Monoclinic Ba2Sr3SnS6 from first principles

This crystal was derived from Ba5SnS6 (C2/m) by replacing 60% of the Ba by Sr in an ordered pattern.

VASP relaxed the cell in HSE06, with PBE PAW potentials (S, Sr_sv, Sn_d, Ba_sv_GW), a 520 eV cutoff, Gaussian smearing of 0.02 eV, 25% exact exchange screened at 0.2 1/Å, and energies, forces and stresses corrected to twice the k-points along each axis by r2SCAN's change. A copy was also relaxed with r2SCAN (VASP) and the machine-learned potential PET-MAD-S 1.6.

Computing times, on virtual CPUs of a shared Intel Xeon server
Method | k-points | One run
HSE06 (VASP) | 2×2×2 | 7 min on 8 CPUs
r2SCAN (VASP) | 4×4×4 | 4.3 min on 6 CPUs
PBE0 (VASP) | 2×2×2 | 4.2 min on 12 CPUs
PET-MAD-S 1.6 | n/a | under 1 s on 1 CPU
One run is the wall time to compute the 12-atom cell from scratch, at fixed geometry with those k-points, plus any analysis of its bands, orbitals and charges, which differs between methods. Semilocal runs correct the energies, forces and stresses of HSE06 (VASP) and PBE0 (VASP) for a coarse k-mesh, and a single run's time leaves them out.

The formation energy's elemental references include the S8 molecule. The HSE06 k-mesh is coarse, which can put its gap about 0.05 eV off.

Property | HSE06 | r2SCAN | PET-MAD-S 1.6
Band gap (eV) | 2.78 | 2.36 | n/a
Formation energy (eV/atom) | −1.952 | −2.085 | −2.123
Volume per atom (Å³) | 29.00 | 29.17 | 29.08
Bulk modulus (GPa) | n/a | n/a | 45

In HSE06 the gap is indirect; the valence edge is mainly S p and Sn s; the conduction edge is mainly Sr d and Ba d.

At 0 K, PET-MAD-S 1.6 finds no imaginary vibration at the zone centre. Its HSE06 energy of mixing from Ba5SnS6 and Sr5SnS6 in the C2/m structure is +9 meV/atom.

The crystal is monoclinic (C2). Its primitive cell in POSCAR format:
Ba2Sr3SnS6
1.0
-6.5105 -1.2483 3.5612
6.5105 -1.2483 3.5612
0 7.503 0.0084
S Sn Sr Ba
6 1 3 2
Direct
0.2515 0.2498 0.7484
0.7502 0.7485 0.2516
0.8901 0.573 0.7421
0.0654 0.3979 0.2428
0.427 0.1099 0.2579
0.6021 0.9346 0.7572
0.5114 0.4886 0.5
0.9965 0.0035 0
0.6644 0.3356 0
0.8362 0.1638 0.5
0.334 0.666 0
0.1711 0.8289 0.5